Relaxed structures: Mg2Zn3Al

Biaxial strain was applied to Mg2Zn3Al in the (0001) plane. Positive strain is tensile. Indices refer to the conventional cell of the ordered crystal (R-3m). On the cubic axes of the simpler crystal in which Al and Zn aren't told apart, (0001) is of the type {111}. The atoms and the rest of the lattice relaxed, so that the only stress is the imposed one.

Mg2Zn3Al (R-3m), -1.6% biaxial strain in the (0001) plane, relaxed in r2SCAN (our DFT code):
{"group": "R-3m", "cell": {"a": 5.125, "c": 13.0}, "sites": [["Al", "3a", 0, 0, 0], ["Mg", "6c", 0, 0, 0.3765], ["Zn", "9d", 0, 0.5, 0.5]]}

Mg2Zn3Al (R-3m), -1.6% biaxial strain in the (0001) plane, relaxed in PBEsol (our DFT code):
{"group": "R-3m", "cell": {"a": 5.116, "c": 13.007}, "sites": [["Al", "3a", 0, 0, 0], ["Mg", "6c", 0, 0, 0.3769], ["Zn", "9d", 0, 0.5, 0.5]]}

Mg2Zn3Al (R-3m), -1.6% biaxial strain in the (0001) plane, relaxed in N12 (VASP):
{"group": "R-3m", "cell": {"a": 5.128, "c": 13.006}, "sites": [["Al", "3a", 0, 0, 0], ["Mg", "6c", 0, 0, 0.377], ["Zn", "9d", 0, 0.5, 0.5]]}

Mg2Zn3Al (R-3m), -1.6% biaxial strain in the (0001) plane, relaxed in HSE06 (our DFT code):
{"group": "R-3m", "cell": {"a": 5.157, "c": 13.32}, "sites": [["Al", "3a", 0, 0, 0], ["Mg", "6c", 0, 0, 0.3778], ["Zn", "9d", 0, 0.5, 0.5]]}

Mg2Zn3Al (R-3m), -0.8% biaxial strain in the (0001) plane, relaxed in r2SCAN (our DFT code):
{"group": "R-3m", "cell": {"a": 5.166, "c": 12.86}, "sites": [["Al", "3a", 0, 0, 0], ["Mg", "6c", 0, 0, 0.3754], ["Zn", "9d", 0, 0.5, 0.5]]}

Mg2Zn3Al (R-3m), -0.8% biaxial strain in the (0001) plane, relaxed in PBEsol (our DFT code):
{"group": "R-3m", "cell": {"a": 5.157, "c": 12.864}, "sites": [["Al", "3a", 0, 0, 0], ["Mg", "6c", 0, 0, 0.3758], ["Zn", "9d", 0, 0.5, 0.5]]}

Mg2Zn3Al (R-3m), -0.8% biaxial strain in the (0001) plane, relaxed in N12 (VASP):
{"group": "R-3m", "cell": {"a": 5.17, "c": 12.885}, "sites": [["Al", "3a", 0, 0, 0], ["Mg", "6c", 0, 0, 0.3763], ["Zn", "9d", 0, 0.5, 0.5]]}

Mg2Zn3Al (R-3m), -0.8% biaxial strain in the (0001) plane, relaxed in HSE06 (our DFT code):
{"group": "R-3m", "cell": {"a": 5.199, "c": 13.178}, "sites": [["Al", "3a", 0, 0, 0], ["Mg", "6c", 0, 0, 0.3768], ["Zn", "9d", 0, 0.5, 0.5]]}

Mg2Zn3Al (R-3m), +0.8% biaxial strain in the (0001) plane, relaxed in r2SCAN (our DFT code):
{"group": "R-3m", "cell": {"a": 5.25, "c": 12.691}, "sites": [["Al", "3a", 0, 0, 0], ["Mg", "6c", 0, 0, 0.3742], ["Zn", "9d", 0, 0.5, 0.5]]}

Mg2Zn3Al (R-3m), +0.8% biaxial strain in the (0001) plane, relaxed in PBEsol (our DFT code):
{"group": "R-3m", "cell": {"a": 5.24, "c": 12.701}, "sites": [["Al", "3a", 0, 0, 0], ["Mg", "6c", 0, 0, 0.3745], ["Zn", "9d", 0, 0.5, 0.5]]}

Mg2Zn3Al (R-3m), +0.8% biaxial strain in the (0001) plane, relaxed in N12 (VASP):
{"group": "R-3m", "cell": {"a": 5.253, "c": 12.726}, "sites": [["Al", "3a", 0, 0, 0], ["Mg", "6c", 0, 0, 0.3754], ["Zn", "9d", 0, 0.5, 0.5]]}

Mg2Zn3Al (R-3m), +0.8% biaxial strain in the (0001) plane, relaxed in HSE06 (our DFT code):
{"group": "R-3m", "cell": {"a": 5.283, "c": 13.016}, "sites": [["Al", "3a", 0, 0, 0], ["Mg", "6c", 0, 0, 0.3754], ["Zn", "9d", 0, 0.5, 0.5]]}

Mg2Zn3Al (R-3m), +1.6% biaxial strain in the (0001) plane, relaxed in r2SCAN (our DFT code) (doubtful: the k-mesh, or the interpolation on it, may be too coarse):
{"group": "R-3m", "cell": {"a": 5.291, "c": 12.587}, "sites": [["Al", "3a", 0, 0, 0], ["Mg", "6c", 0, 0, 0.3735], ["Zn", "9d", 0, 0.5, 0.5]]}

Mg2Zn3Al (R-3m), +1.6% biaxial strain in the (0001) plane, relaxed in PBEsol (our DFT code) (doubtful: the k-mesh, or the interpolation on it, may be too coarse):
{"group": "R-3m", "cell": {"a": 5.282, "c": 12.591}, "sites": [["Al", "3a", 0, 0, 0], ["Mg", "6c", 0, 0, 0.3739], ["Zn", "9d", 0, 0.5, 0.5]]}

Mg2Zn3Al (R-3m), +1.6% biaxial strain in the (0001) plane, relaxed in N12 (VASP):
{"group": "R-3m", "cell": {"a": 5.295, "c": 12.656}, "sites": [["Al", "3a", 0, 0, 0], ["Mg", "6c", 0, 0, 0.375], ["Zn", "9d", 0, 0.5, 0.5]]}

Mg2Zn3Al (R-3m), +1.6% biaxial strain in the (0001) plane, relaxed in HSE06 (our DFT code) (doubtful: the k-mesh, or the interpolation on it, may be too coarse):
{"group": "R-3m", "cell": {"a": 5.325, "c": 12.746}, "sites": [["Al", "3a", 0, 0, 0], ["Mg", "6c", 0, 0, 0.3744], ["Zn", "9d", 0, 0.5, 0.5]]}

Mg2Zn3Al (R-3m), +1.6% biaxial strain in the (0001) plane, other dimensions held, relaxed in r2SCAN (our DFT code):
{"group": "R-3m", "cell": {"a": 5.291, "c": 12.771}, "sites": [["Al", "3a", 0, 0, 0], ["Mg", "6c", 0, 0, 0.3741], ["Zn", "9d", 0, 0.5, 0.5]]}

Mg2Zn3Al (R-3m), +1.6% biaxial strain in the (0001) plane, other dimensions held, relaxed in PBEsol (our DFT code):
{"group": "R-3m", "cell": {"a": 5.282, "c": 12.77}, "sites": [["Al", "3a", 0, 0, 0], ["Mg", "6c", 0, 0, 0.3744], ["Zn", "9d", 0, 0.5, 0.5]]}

Mg2Zn3Al (R-3m), +1.6% biaxial strain in the (0001) plane, other dimensions held, relaxed in N12 (VASP):
{"group": "R-3m", "cell": {"a": 5.295, "c": 12.793}, "sites": [["Al", "3a", 0, 0, 0], ["Mg", "6c", 0, 0, 0.3752], ["Zn", "9d", 0, 0.5, 0.5]]}

Mg2Zn3Al (R-3m), +1.6% biaxial strain in the (0001) plane, other dimensions held, relaxed in HSE06 (our DFT code):
{"group": "R-3m", "cell": {"a": 5.325, "c": 13.099}, "sites": [["Al", "3a", 0, 0, 0], ["Mg", "6c", 0, 0, 0.3753], ["Zn", "9d", 0, 0.5, 0.5]]}
